Crystal record: VGaCo2 (P4/mmm)

This crystal was built from VRu (Pm-3m) by replacing 50% of the V by Zr in an ordered pattern, then replacing Zr by Ga, then replacing Ru by Co.

How was it computed?
Our DFT code relaxed the cell in r2SCAN, with our DFT code's soft PAW datasets, plane waves to 500 eV, Gaussian smearing of 0.1 eV. A copy was also relaxed with the hybrid HSE06 (our DFT code) and PBEsol (our DFT code).

Computing times, on virtual CPUs of a shared AMD EPYC server
Method | k-points | One run
r2SCAN (our DFT code) | 9×9×13 | 60 s on 1 CPU
r2SCAN (VASP) | 9×9×13 | not given
PBEsol (our DFT code) | 9×9×13 | 38 s on 1 CPU
r2SCAN+SOC (VASP) | 9×9×13 | not given
LAK (VASP) | 9×9×13 | not given
r2SCAN-L (VASP) | 9×9×13 | not given
HSE06 (our DFT code) | 9×9×12 | 61 s on 8 CPUs
PBEsol+DMFT (w2dynamics) | 20×14×14 | not given
One run is the wall time to compute the 4-atom cell from scratch, at fixed geometry with those k-points, plus any analysis of its bands, orbitals and charges, which differs between methods. DMFT's k-points and times are for primitive cells, which can have fewer atoms, and one run covers its bands and all the iterations of its loop.

r2SCAN tends to overstate a metal's moments. HSE06 tends to make a metal's bands too wide and its moments too large, so a GGA is often nearer to measurement. Bulk VGaCo2 was computed with parallel spins. At its relaxed geometry under PBEsol, one antiparallel start ends about 25 meV per magnetic atom higher, and no other order was tried. That test may not hold for r2SCAN, which finds much larger moments.

Where are the atoms?
The crystal is tetragonal (P4/mmm). Its primitive cell in fractional coordinates:
a, b, c = 4.062, 4.062, 2.852 Å; α, β, γ = 90°, 90°, 90°
Ga 0 0 0
V 0.5 0.5 0
Co 0.5 0 0.5
Co 0 0.5 0.5

What is known of its stability?
At 0 K, r2SCAN finds no imaginary vibration at the zone centre, though the machine-learned potential SevenNet-l3i5 finds it unstable, with imaginary vibration at the zone centre (down to 54i cm⁻¹).

What does the calculation predict?
Property | r2SCAN | HSE06 | PBEsol
Formation energy (eV/atom) | −0.204 | −0.238 | −0.231
Spin moment per atom (μB) | 0.50 | 0.57 | 0.49
Volume per atom (Å³) | 11.76 | 12.20 | 11.52
Bulk modulus (GPa) | n/a | n/a | 217

It has no band gap in r2SCAN, and the states at the Fermi level are mainly V d and Co d. It has none in HSE06 either. LDA in the program GPAW disagrees on the spin moment per atom, giving 0.33 μB. Dynamical mean-field theory (PBEsol+DMFT in w2dynamics; U = 7.3 eV and J = 0.88 eV on Co d; U = 4.9 eV and J = 0.64 eV on V d) describes the paramagnet at 600 K. Such results depend on U and J. The paramagnet is a Fermi liquid. It has a mass enhancement of 1.8 and no large unscreened d moment.

What has been measured?
A sample of this composition has been made, with a cell that fits Fm-3m (Yu et al., 2022).